Relaxed structures from a DFT study of H on O's site in Al2O3 (R-3c); H relaxed off the site, like an interstitial beside a vacancy

They can include metastable forms, forms that only their symmetry keeps from distorting, and reference structures, such as a clean host or a free molecule. Many lattices were held, and may come from another functional.

A supercell with the defect (32 Al, 1 H and 47 O atoms, charge -1), relaxed in r2SCAN:
80
Lattice="-4.7539 -8.2341 0 -9.5079 0 0 -4.7539 -2.7447 -8.6536" pbc="T T T"
Al -7.126 -4.116 -8.492
Al -14.265 -8.236 -8.405
Al -9.505 -8.233 -8.407
Al -11.887 -4.113 -8.401
O -13.32 -9.608 -7.588
O -8.599 -9.602 -7.552
O -15.896 -8.335 -7.574
O -11.151 -8.34 -7.569
O -13.527 -6.752 -7.572
O -8.786 -6.734 -7.59
O -10.967 -5.491 -7.57
O -6.216 -5.492 -7.591
O -13.538 -4.243 -7.579
O -8.774 -4.219 -7.593
O -6.391 -2.637 -7.585
O -11.163 -2.646 -7.544
Al -7.133 -6.885 -6.753
Al -11.883 -6.861 -6.725
Al -4.735 -2.756 -6.73
Al -9.504 -2.734 -6.745
Al -11.878 -9.613 -6.264
Al -14.269 -5.493 -6.265
Al -9.502 -5.482 -6.262
Al -16.704 -9.709 -5.963
O -14.877 -9.715 -5.447
O -10.23 -9.716 -5.402
O -12.598 -8.121 -5.412
O -7.921 -8.036 -5.446
O -15.183 -6.859 -5.417
O -10.434 -6.847 -5.409
O -12.624 -5.608 -5.411
O -7.859 -5.58 -5.417
O -10.23 -4.003 -5.414
O -5.494 -4.017 -5.415
O -8.024 -2.757 -5.415
Al -14.246 -8.224 -4.568
Al -11.927 -4.07 -4.609
Al -7.132 -4.121 -4.57
Al -9.532 -8.215 -4.547
H -2.493 -1.553 -4.355
Al -11.889 -6.841 -4.083
Al -7.137 -6.844 -4.106
Al -9.483 -2.755 -4.095
Al -4.781 -2.751 -4.098
O -6.395 -5.37 -3.251
O -10.996 -8.21 -3.238
O -6.173 -8.16 -3.228
O -13.524 -6.958 -3.244
O -8.782 -6.968 -3.241
O -11.162 -5.397 -3.237
O -8.575 -4.13 -3.248
O -3.836 -4.101 -3.246
O -11.06 -2.965 -3.173
O -6.418 -2.854 -3.245
O -8.775 -1.255 -3.242
O -4.173 -1.257 -3.18
Al -2.392 -1.394 -2.629
Al -9.516 -5.493 -2.398
Al -4.748 -5.488 -2.396
Al -7.135 -1.359 -2.392
Al -14.266 -8.23 -1.911
Al -9.519 -8.234 -1.896
Al -11.865 -4.13 -1.917
Al -7.133 -4.117 -1.929
O -12.618 -8.337 -1.058
O -7.855 -8.339 -1.103
O -10.238 -6.759 -1.06
O -5.476 -6.739 -1.075
O -12.803 -5.489 -1.068
O -8.043 -5.491 -1.086
O -10.22 -4.249 -1.067
O -5.485 -4.225 -1.088
O -7.862 -2.638 -1.085
O -3.111 -2.638 -1.113
O -10.42 -1.376 -1.099
O -5.697 -1.369 -1.06
Al -7.129 -6.869 -0.252
Al -9.514 -2.746 -0.253
Al -4.746 -2.741 -0.252
Al -11.881 -6.855 -0.146

A supercell with the defect (64 Al, 1 H and 95 O atoms, charge -1), relaxed in r2SCAN:
160
Lattice="9.5079 -5.4894 -4.3268 0 10.9788 -4.3268 9.5079 5.4894 4.3268" pbc="T T T"
O 7.871 5.602 -7.565
O 10.42 6.865 -7.549
Al 9.536 5.479 -6.717
Al 7.134 6.86 -6.252
Al 9.505 2.742 -6.25
Al 11.818 6.762 -5.962
O 8.78 -1.487 -5.406
O 8.584 1.369 -5.407
O 11.149 2.617 -5.409
O 8.752 4.214 -5.408
O 13.534 4.23 -5.406
O 6.209 5.493 -5.405
O 4.025 6.754 -5.408
O 8.781 6.754 -5.394
O 13.643 6.754 -5.447
O 6.399 8.345 -5.41
O 11.097 8.437 -5.443
Al 9.507 -0.003 -4.566
Al 7.109 4.11 -4.563
Al 11.836 4.16 -4.61
Al 4.751 8.236 -4.565
Al 14.279 8.241 -4.568
Al 9.484 8.255 -4.545
H 11.76 6.675 -4.357
Al 9.514 -2.747 -4.078
Al 7.127 1.369 -4.085
Al 11.884 1.374 -4.082
Al 4.746 5.491 -4.085
Al 9.47 5.481 -4.093
Al 14.287 5.472 -4.093
Al 2.376 9.613 -4.078
Al 7.115 9.621 -4.084
Al 11.88 9.628 -4.104
Al 16.653 9.609 -4.082
O 10.229 -1.247 -3.255
O 7.86 -2.854 -3.24
O 5.485 -1.261 -3.24
O 8.047 0.002 -3.243
O 12.805 -0.007 -3.249
O 5.482 1.261 -3.242
O 10.229 1.268 -3.248
O 14.991 1.257 -3.241
O 12.606 2.825 -3.235
O 7.854 2.854 -3.243
O 5.664 4.112 -3.246
O 10.422 4.132 -3.249
O 15.202 4.101 -3.242
O 12.707 5.265 -3.172
O 3.101 5.376 -3.246
O 7.832 5.373 -3.243
O 5.475 6.974 -3.243
O 10.085 6.974 -3.178
O 14.997 6.97 -3.245
O 3.293 8.23 -3.244
O 17.561 8.227 -3.244
O 8.012 8.262 -3.235
O 12.843 8.305 -3.228
O 0.722 9.478 -3.248
O 5.471 9.501 -3.247
O 10.232 9.501 -3.242
O 15.014 9.503 -3.242
O 3.101 11.075 -3.224
O 7.866 11.095 -3.246
O 12.615 11.101 -3.244
O 15.187 12.349 -3.242
Al 11.867 6.837 -2.633
Al 7.129 -1.369 -2.399
Al 11.885 -1.401 -2.42
Al 4.74 2.738 -2.401
Al 9.506 2.749 -2.402
Al 14.256 2.74 -2.404
Al 2.375 6.855 -2.4
Al 7.122 6.869 -2.398
Al 16.636 6.858 -2.401
Al 4.748 10.996 -2.411
Al 9.511 10.979 -2.401
Al 14.264 10.974 -2.403
Al 4.746 0.007 -1.924
Al 9.515 0.003 -1.923
Al 14.26 -0.005 -1.924
Al 2.374 4.104 -1.923
Al 7.122 4.118 -1.922
Al 11.905 4.111 -1.922
Al 16.643 4.109 -1.921
Al 4.745 8.24 -1.921
Al 9.501 8.228 -1.899
Al 14.248 8.228 -1.919
Al 7.133 12.346 -1.923
Al 11.887 12.355 -1.924
O 3.834 -1.372 -1.083
O 8.573 -1.359 -1.079
O 13.345 -1.37 -1.083
O 1.654 -0.106 -1.065
O 6.397 -0.106 -1.08
O 11.161 -0.078 -1.084
O 15.916 -0.111 -1.08
O 4.023 1.481 -1.073
O 8.78 1.488 -1.082
O 13.542 1.476 -1.075
O 1.457 2.737 -1.07
O 6.21 2.747 -1.083
O 15.727 2.737 -1.078
O 10.962 2.752 -1.079
O 4.027 4.008 -1.092
O 8.775 4.009 -1.083
O 13.546 3.981 -1.058
O 1.648 5.593 -1.083
O 6.394 5.597 -1.079
O 11.149 5.595 -1.108
O 15.912 5.593 -1.08
O 3.832 6.859 -1.084
O 8.562 6.864 -1.059
O 13.349 6.854 -1.095
O 6.392 8.12 -1.075
O 11.156 8.131 -1.099
O 15.903 8.116 -1.078
O 8.784 9.717 -1.073
O 13.54 9.726 -1.076
O 6.24 10.957 -1.083
O 10.966 10.981 -1.081
O 8.783 12.238 -1.081
O 6.421 13.839 -1.081
O 11.159 13.834 -1.081
O 8.597 15.097 -1.078
Al 7.131 1.379 -0.241
Al 11.89 1.384 -0.24
Al 16.646 1.369 -0.238
Al 4.747 5.486 -0.239
Al 9.515 5.493 -0.246
Al 14.256 5.49 -0.246
Al 7.14 9.594 -0.235
Al 11.884 9.596 -0.247
Al 9.513 13.719 -0.241
Al 2.384 1.378 -0.149
Al 4.749 2.743 0.246
Al 9.511 2.749 0.241
Al 14.269 2.745 0.244
Al 7.13 6.854 0.247
Al 11.887 6.86 0.161
Al 9.51 10.974 0.244
O 5.694 1.372 1.07
O 10.429 1.378 1.086
O 3.121 2.646 1.074
O 7.867 2.638 1.082
O 12.615 2.637 1.086
O 5.489 4.228 1.082
O 10.241 4.229 1.084
O 8.055 5.485 1.087
O 12.803 5.492 1.07
O 10.244 6.747 1.07
O 7.868 8.337 1.086
O 12.609 8.339 1.07
O 10.428 9.602 1.085
O 7.865 10.864 1.088
O 10.236 12.454 1.082
Al 7.137 4.117 1.928
Al 11.889 4.128 1.927
Al 9.519 8.223 1.928
Al 9.523 5.492 2.405
O 8.784 6.969 3.246

A supercell with the defect (32 Al, 1 H and 47 O atoms, charge -1), relaxed in HSE06:
80
Lattice="-4.7509 -8.2288 0 -9.5018 0 0 -4.7509 -2.7429 -8.6486" pbc="T T T"
Al -7.122 -4.116 -8.482
Al -14.257 -8.233 -8.396
Al -9.5 -8.232 -8.397
Al -11.879 -4.113 -8.391
O -13.312 -9.605 -7.58
O -15.886 -8.333 -7.566
O -11.145 -8.338 -7.56
O -13.519 -6.75 -7.564
O -8.781 -6.732 -7.583
O -10.96 -5.491 -7.562
O -6.212 -5.49 -7.583
O -13.53 -4.242 -7.569
O -8.769 -4.22 -7.585
O -6.389 -2.638 -7.577
O -8.594 -9.599 -7.542
O -11.157 -2.647 -7.536
Al -11.876 -6.86 -6.718
Al -7.129 -6.884 -6.747
Al -4.734 -2.757 -6.725
Al -9.499 -2.735 -6.739
Al -11.871 -9.61 -6.255
Al -14.26 -5.492 -6.256
Al -9.497 -5.482 -6.253
Al -16.693 -9.707 -5.95
O -14.869 -9.713 -5.439
O -10.221 -9.715 -5.395
O -12.591 -8.119 -5.405
O -7.916 -8.032 -5.441
O -15.174 -6.858 -5.409
O -10.428 -6.846 -5.402
O -12.617 -5.608 -5.405
O -7.854 -5.58 -5.41
O -10.224 -4.004 -5.408
O -5.489 -4.015 -5.407
O -8.02 -2.757 -5.408
Al -14.238 -8.222 -4.561
Al -11.922 -4.068 -4.609
Al -7.129 -4.121 -4.565
Al -9.526 -8.213 -4.541
H -2.493 -1.545 -4.344
Al -11.882 -6.839 -4.075
Al -7.133 -6.842 -4.1
Al -9.479 -2.755 -4.089
Al -4.782 -2.752 -4.086
O -10.99 -8.208 -3.232
O -6.169 -8.156 -3.22
O -13.516 -6.956 -3.238
O -8.778 -6.967 -3.235
O -11.156 -5.395 -3.232
O -6.392 -5.369 -3.245
O -8.572 -4.13 -3.243
O -3.836 -4.102 -3.241
O -11.058 -2.965 -3.171
O -6.416 -2.854 -3.238
O -8.771 -1.257 -3.236
O -4.171 -1.259 -3.173
Al -2.39 -1.394 -2.621
Al -9.511 -5.493 -2.395
Al -4.746 -5.488 -2.392
Al -7.132 -1.361 -2.387
Al -14.257 -8.227 -1.904
Al -9.514 -8.232 -1.889
Al -11.86 -4.131 -1.913
Al -7.131 -4.117 -1.923
O -12.611 -8.335 -1.053
O -7.851 -8.337 -1.099
O -10.233 -6.758 -1.056
O -5.474 -6.737 -1.07
O -12.796 -5.489 -1.063
O -8.04 -5.49 -1.081
O -10.214 -4.249 -1.063
O -5.483 -4.225 -1.083
O -7.858 -2.639 -1.08
O -3.11 -2.639 -1.109
O -10.415 -1.378 -1.095
O -5.695 -1.371 -1.055
Al -9.509 -2.747 -0.251
Al -7.126 -6.867 -0.249
Al -4.744 -2.742 -0.249
Al -11.874 -6.853 -0.141

A supercell with the defect (32 Al, 1 H and 47 O atoms, charge -1), relaxed in PBEsol:
80
Lattice="-4.7727 -8.2666 0 -9.5455 0 0 -4.7727 -2.7555 -8.6721" pbc="T T T"
Al -7.154 -4.135 -8.499
Al -14.323 -8.273 -8.415
Al -9.544 -8.268 -8.418
Al -11.935 -4.133 -8.411
O -13.371 -9.651 -7.601
O -8.63 -9.643 -7.561
O -15.963 -8.379 -7.576
O -11.197 -8.378 -7.581
O -13.583 -6.781 -7.584
O -8.822 -6.761 -7.603
O -11.009 -5.516 -7.582
O -6.241 -5.516 -7.603
O -13.595 -4.266 -7.593
O -8.81 -4.241 -7.606
O -11.21 -2.656 -7.555
O -6.417 -2.649 -7.596
Al -7.163 -6.911 -6.765
Al -9.54 -2.749 -6.758
Al -11.931 -6.892 -6.738
Al -4.753 -2.772 -6.74
Al -11.925 -9.655 -6.27
Al -14.326 -5.518 -6.271
Al -9.542 -5.507 -6.267
Al -16.762 -9.738 -5.994
O -14.932 -9.755 -5.457
O -7.953 -8.065 -5.455
O -10.268 -9.76 -5.409
O -12.647 -8.155 -5.419
O -15.246 -6.889 -5.423
O -10.477 -6.877 -5.416
O -12.674 -5.636 -5.42
O -7.891 -5.607 -5.424
O -10.27 -4.018 -5.423
O -5.519 -4.036 -5.423
O -8.058 -2.771 -5.423
Al -14.303 -8.259 -4.576
Al -9.568 -8.252 -4.555
Al -11.984 -4.071 -4.635
Al -7.162 -4.14 -4.577
H -2.511 -1.573 -4.368
Al -11.936 -6.867 -4.085
Al -7.167 -6.875 -4.107
Al -9.524 -2.766 -4.098
Al -4.799 -2.765 -4.098
O -6.423 -5.393 -3.252
O -8.61 -4.148 -3.251
O -11.038 -8.244 -3.24
O -6.198 -8.196 -3.231
O -13.579 -6.99 -3.246
O -8.819 -7 -3.242
O -11.208 -5.416 -3.24
O -3.852 -4.12 -3.246
O -11.106 -2.979 -3.175
O -6.444 -2.869 -3.247
O -8.811 -1.26 -3.244
O -4.19 -1.263 -3.181
Al -2.401 -1.401 -2.617
Al -9.556 -5.516 -2.403
Al -4.769 -5.513 -2.401
Al -7.163 -1.368 -2.397
Al -14.322 -8.266 -1.909
Al -9.559 -8.268 -1.893
Al -11.915 -4.151 -1.92
Al -7.163 -4.136 -1.926
O -12.668 -8.375 -1.056
O -7.885 -8.378 -1.103
O -10.281 -6.787 -1.057
O -5.497 -6.768 -1.073
O -12.855 -5.515 -1.065
O -8.079 -5.515 -1.083
O -10.263 -4.273 -1.062
O -5.507 -4.247 -1.085
O -7.893 -2.65 -1.083
O -3.123 -2.649 -1.113
O -10.467 -1.384 -1.099
O -5.723 -1.376 -1.056
Al -7.158 -6.899 -0.251
Al -9.553 -2.761 -0.254
Al -4.766 -2.755 -0.252
Al -11.931 -6.886 -0.15
